Relaxed structures: In2GaAs2Sb

Films of In2GaAs2Sb with (11-20) faces were cut to different thicknesses. Each has the bulk's composition, and bare surfaces. Indices refer to the conventional cell of the ordered crystal (P3m1). The in-plane lattice was held at the bulk's, and all atoms relaxed.

The (11-20) surface of In2GaAs2Sb (P3m1), 4.3 Å film, relaxed in PBEsol (GPAW):
12
Lattice="10.5989 0 0 0 7.4553 0 0 0 15.1539" pbc="T T F"
Sb 3.377 6.446 5.974
As 10.323 3.821 6.255
As 7.081 1.492 6.448
In 0.885 5.972 7.205
In 4.648 1.086 7.342
Ga 8.131 3.549 7.307
In 4.648 4.814 7.812
Ga 8.131 7.277 7.847
In 0.885 2.244 7.949
As 7.081 5.219 8.706
As 10.323 0.093 8.898
Sb 3.377 2.719 9.179

The (11-20) surface of In2GaAs2Sb (P3m1), 6.5 Å film, relaxed in PBEsol (GPAW):
18
Lattice="10.5989 0 0 0 7.4553 0 0 0 17.3077" pbc="T T F"
Sb 3.574 6.101 6.031
As 10.379 3.689 6.264
As 7.29 1.291 6.452
In 4.702 1.063 6.825
In 0.881 5.998 6.864
Ga 8.081 3.552 7.068
As 10.365 0.138 8.654
Ga 7.854 0.22 8.654
In 0.494 2.706 8.654
Sb 3.341 2.689 8.654
As 7.08 5.202 8.654
In 4.394 5.297 8.654
Ga 8.081 3.552 10.239
In 0.881 5.998 10.444
In 4.702 1.063 10.483
As 7.29 1.291 10.856
As 10.379 3.689 11.043
Sb 3.574 6.101 11.276

The (11-20) surface of In2GaAs2Sb (P3m1), 8.6 Å film, relaxed in PBEsol (GPAW):
24
Lattice="10.5989 0 0 0 7.4553 0 0 0 19.4616" pbc="T T F"
Sb 3.514 6.155 5.886
As 10.388 3.689 6.262
As 7.3 1.289 6.514
In 4.729 0.978 6.93
In 0.907 5.955 6.988
Ga 8.146 3.514 7.213
In 4.479 5.157 8.352
In 0.627 2.586 8.514
Ga 7.882 0.126 8.628
As 10.371 0.089 8.736
Sb 3.435 2.605 8.749
As 7.115 5.135 8.75
As 7.115 1.407 10.712
As 10.371 3.816 10.725
Sb 3.435 6.333 10.713
Ga 7.882 3.853 10.833
In 0.627 6.314 10.947
In 4.479 1.429 11.109
Ga 8.146 7.242 12.249
In 0.907 2.227 12.474
In 4.729 4.706 12.532
As 7.3 5.016 12.947
As 10.388 7.417 13.199
Sb 3.514 2.427 13.576
